Cubic Al2PAs from first principles

Al2PAs was built from Al2PAs (R3m; itself made from GaP by substitution) by rearranging the P and As atoms into a pattern of space group F-43m.

Method
Structure relaxed by r2SCAN in our DFT code. Also run on that structure: the hybrid PBE0@PBE (GPAW) and TPSS (VASP). Relaxed separately: the machine-learned potential PET-OMAD-S.

The formation energy's elemental references include orthorhombic P.

Properties
Band gap (eV): r2SCAN gives 1.78, PBE0@PBE gives 2.76, TPSS gives 1.49
Formation energy (eV/atom): r2SCAN gives −0.683, PET-OMAD-S gives −0.493
Volume per atom (Å³): r2SCAN gives 21.69, PET-OMAD-S gives 21.63
Mean static permittivity: r2SCAN gives 9.8
Bulk modulus (GPa): r2SCAN gives 83, PET-OMAD-S gives 76
Harmonic-mean electron mass (m_e): r2SCAN gives 0.318, TPSS gives 0.312
Harmonic-mean hole mass (m_e): r2SCAN gives 0.31, TPSS gives 0.30
Mean electronic permittivity: r2SCAN gives 7.75

In r2SCAN the gap is direct in this ordered cell; the valence edge is mainly As p and P p.

Stability
At 0 K, r2SCAN finds no imaginary vibration at the zone centre.

Structure
data_Al2PAs
_symmetry_space_group_name_H-M 'F-43m'
_symmetry_Int_Tables_number 216
_cell_length_a 11.154
_cell_length_b 11.154
_cell_length_c 11.154
_cell_angle_alpha 90
_cell_angle_beta 90
_cell_angle_gamma 90
loop_
_atom_site_label
_atom_site_fract_x
_atom_site_fract_y
_atom_site_fract_z
Al1 0 0 0.2453
Al2 0.25 0.25 0.25
Al3 0.25 0.25 0.75
P1 0.1251 0.1251 0.1251
As1 0.1247 0.1247 0.6247

Computing times, on virtual CPUs of a shared Intel Xeon (Granite Rapids) server
Method | k-points | One run
r2SCAN (our DFT code) | 4×4×4 | 91 s on 1 CPU
r2SCAN (VASP) | 4×4×4 | not given
TPSS (VASP) | 4×4×4 | not given
PBE0@PBE (GPAW) | 2×2×2 | not given
PET-OMAD-S | n/a | under 1 s on 1 CPU
One run is the wall time to compute the 16-atom cell from scratch, at fixed geometry with those k-points, plus any analysis of its bands, orbitals and charges, which differs between methods.